Relaxed structures: In4Al3N7

In In4Al3N7, a fraction x of the In atoms was replaced by Ga. Every composition used one cell of 14 atoms with 4 of these sites, and the atoms and the lattice relaxed.

In4Al3N7 (Imm2), relaxed in PBEsol (VASP):
{"group": "Imm2", "cell": {"a": 3.317, "b": 23.557, "c": 4.7}, "sites": [["Al", "2a", 0, 0, 0.0023], ["Al", "4d", 0, 0.2817, 0.9938], ["In", "4d", 0, 0.1477, 0.9957], ["In", "4d", 0, 0.4291, 0.9989], ["N", "2b", 0, 0.5, 0.7098], ["N", "4d", 0, 0.0669, 0.7826], ["N", "4d", 0, 0.2219, 0.7159], ["N", "4d", 0, 0.3493, 0.7821]]}

In3GaAl3N7 (Cm), relaxed in r2SCAN (VASP):
{"group": "Cm", "cell": {"a": 23.689, "b": 3.273, "c": 4.637, "beta": 101.28}, "sites": [["Al", "2a", 0.0034, 0, 0.9988], ["Al", "2a", 0.2145, 0.5, 0.7228], ["Al", "2a", 0.2783, 0, 0.283], ["Ga", "2a", 0.1474, 0, 0.1505], ["In", "2a", 0.075, 0.5, 0.5744], ["In", "2a", 0.3519, 0.5, 0.858], ["In", "2a", 0.4294, 0, 0.4322], ["N", "2a", 0.0023, 0.5, 0.7878], ["N", "2a", 0.0733, 0, 0.2778], ["N", "2a", 0.1511, 0.5, 0.9131], ["N", "2a", 0.2148, 0, 0.4895], ["N", "2a", 0.2762, 0.5, 0.0552], ["N", "2a", 0.3473, 0, 0.5597], ["N", "2a", 0.4351, 0.5, 0.1472]]}

In3GaAl3N7 (Cm), relaxed in PBEsol (VASP):
{"group": "Cm", "cell": {"a": 23.656, "b": 3.272, "c": 4.633, "beta": 101.29}, "sites": [["Al", "2a", 0.0034, 0, 0.9989], ["Al", "2a", 0.2144, 0.5, 0.7215], ["Al", "2a", 0.2784, 0, 0.2823], ["Ga", "2a", 0.1473, 0, 0.1503], ["In", "2a", 0.075, 0.5, 0.5746], ["In", "2a", 0.352, 0.5, 0.858], ["In", "2a", 0.4294, 0, 0.4322], ["N", "2a", 0.0023, 0.5, 0.787], ["N", "2a", 0.0735, 0, 0.2791], ["N", "2a", 0.1509, 0.5, 0.9142], ["N", "2a", 0.2146, 0, 0.4883], ["N", "2a", 0.2764, 0.5, 0.0546], ["N", "2a", 0.3475, 0, 0.5611], ["N", "2a", 0.4349, 0.5, 0.1479]]}

In2Ga2Al3N7 (Cm), relaxed in PBEsol (VASP):
{"group": "Cm", "cell": {"a": 23.201, "b": 3.224, "c": 4.58, "beta": 101.37}, "sites": [["Al", "2a", 0.2152, 0.5, 0.7181], ["Al", "2a", 0.2816, 0, 0.2818], ["Al", "2a", 0.4993, 0.5, 0.9991], ["Ga", "2a", 0.1472, 0, 0.1478], ["Ga", "2a", 0.4292, 0, 0.4309], ["In", "2a", 0.0712, 0.5, 0.5736], ["In", "2a", 0.3562, 0.5, 0.8601], ["N", "2a", 0.0718, 0, 0.2716], ["N", "2a", 0.15, 0.5, 0.9069], ["N", "2a", 0.2162, 0, 0.4844], ["N", "2a", 0.2785, 0.5, 0.0507], ["N", "2a", 0.3539, 0, 0.5553], ["N", "2a", 0.4352, 0.5, 0.1971], ["N", "2a", 0.4944, 0, 0.7726]]}

InGa3Al3N7 (Cm), relaxed in r2SCAN (VASP):
{"group": "Cm", "cell": {"a": 22.879, "b": 3.184, "c": 4.505, "beta": 101.36}, "sites": [["Al", "2a", 0.004, 0, 0.0007], ["Al", "2a", 0.2147, 0.5, 0.7173], ["Al", "2a", 0.2813, 0, 0.2837], ["Ga", "2a", 0.0748, 0.5, 0.5755], ["Ga", "2a", 0.1442, 0, 0.1469], ["Ga", "2a", 0.3521, 0.5, 0.8529], ["In", "2a", 0.4288, 0, 0.4316], ["N", "2a", 0.0075, 0.5, 0.7792], ["N", "2a", 0.0717, 0, 0.3198], ["N", "2a", 0.1465, 0.5, 0.894], ["N", "2a", 0.2147, 0, 0.4789], ["N", "2a", 0.2817, 0.5, 0.0466], ["N", "2a", 0.3479, 0, 0.6003], ["N", "2a", 0.43, 0.5, 0.1225]]}

InGa3Al3N7 (Cm), relaxed in PBEsol (VASP):
{"group": "Cm", "cell": {"a": 22.862, "b": 3.184, "c": 4.504, "beta": 101.36}, "sites": [["Al", "2a", 0.0039, 0, 0.0011], ["Al", "2a", 0.2147, 0.5, 0.7168], ["Al", "2a", 0.2814, 0, 0.2831], ["Ga", "2a", 0.0749, 0.5, 0.5757], ["Ga", "2a", 0.1441, 0, 0.1466], ["Ga", "2a", 0.3522, 0.5, 0.8527], ["In", "2a", 0.4288, 0, 0.4318], ["N", "2a", 0.0075, 0.5, 0.7781], ["N", "2a", 0.0719, 0, 0.3212], ["N", "2a", 0.1462, 0.5, 0.8949], ["N", "2a", 0.2145, 0, 0.4775], ["N", "2a", 0.282, 0.5, 0.0457], ["N", "2a", 0.3482, 0, 0.6016], ["N", "2a", 0.4297, 0.5, 0.1234]]}

Ga4Al3N7 (Imm2), relaxed in r2SCAN (VASP):
{"group": "Imm2", "cell": {"a": 3.144, "b": 22.014, "c": 4.442}, "sites": [["Al", "2a", 0, 0, 0.0013], ["Al", "4d", 0, 0.2847, 0.0001], ["Ga", "4d", 0, 0.144, 0.9993], ["Ga", "4d", 0, 0.4286, 0.9999], ["N", "2b", 0, 0.5, 0.7375], ["N", "4d", 0, 0.07, 0.7579], ["N", "4d", 0, 0.2164, 0.7404], ["N", "4d", 0, 0.3548, 0.758]]}

Ga4Al3N7 (Imm2), relaxed in PBEsol (VASP):
{"group": "Imm2", "cell": {"a": 3.144, "b": 22.003, "c": 4.443}, "sites": [["Al", "2a", 0, 0, 0.0013], ["Al", "4d", 0, 0.2848, 0.0002], ["Ga", "4d", 0, 0.1439, 0.9995], ["Ga", "4d", 0, 0.4286, 0], ["N", "2b", 0, 0.5, 0.7391], ["N", "4d", 0, 0.0702, 0.7568], ["N", "4d", 0, 0.2161, 0.7415], ["N", "4d", 0, 0.3552, 0.7568]]}
